Hexagonal MgScInC from first principles

MgScInC was modelled from MgZrInC (P-6m2; itself made from Sc2InC by substitution) by replacing Zr by Sc.

The geometry is from r2SCAN (VASP, 520 eV cutoff) under symmetry constraints. Values from PBEsol (VASP) and the machine-learned potential SevenNet-l3i5 follow a separate relaxation.

Computing times, on virtual CPUs of a shared Intel Xeon server
Method | k-points | One run
r2SCAN (VASP) | 13×13×3 | not given
r2SCAN (GPAW) | 13×13×3 | 1.7 min on 8 CPUs
PBEsol (VASP) | 13×13×3 | not given
SevenNet-l3i5 | n/a | under 1 s on 1 CPU
One run is the wall time to compute the 8-atom cell from scratch, at fixed geometry with those k-points, plus any analysis of its bands, orbitals and charges, which differs between methods.

The formation energy's elemental references include diamond-cubic C. The density of states is a broadened average over interpolated bands, and can be 20% or more from the value at the Fermi level itself.

Property | r2SCAN | PBEsol | SevenNet-l3i5
Formation energy (eV/atom) | −0.276 | −0.181 | −0.169
Volume per atom (Å³) | 18.84 | 18.39 | 18.90
Bulk modulus (GPa) | n/a | n/a | 53
Density of states at E_F (states/eV per atom) | 0.50 | 0.52 | n/a

It has no band gap in r2SCAN, and the states at the Fermi level are mainly In p and Sc d.

At 0 K, SevenNet-l3i5 finds no imaginary vibration in a supercell of 32 atoms.

The crystal is hexagonal, P-6m2 (No. 187), with a = 3.382 Å, c = 15.219 Å. Its sites are C 2g (0, 0, 0.2519); Mg 2h (1/3, 2/3, 0.1759); Sc 2i (2/3, 1/3, 0.3184); In 1e (2/3, 1/3, 0), 1d (1/3, 2/3, 1/2).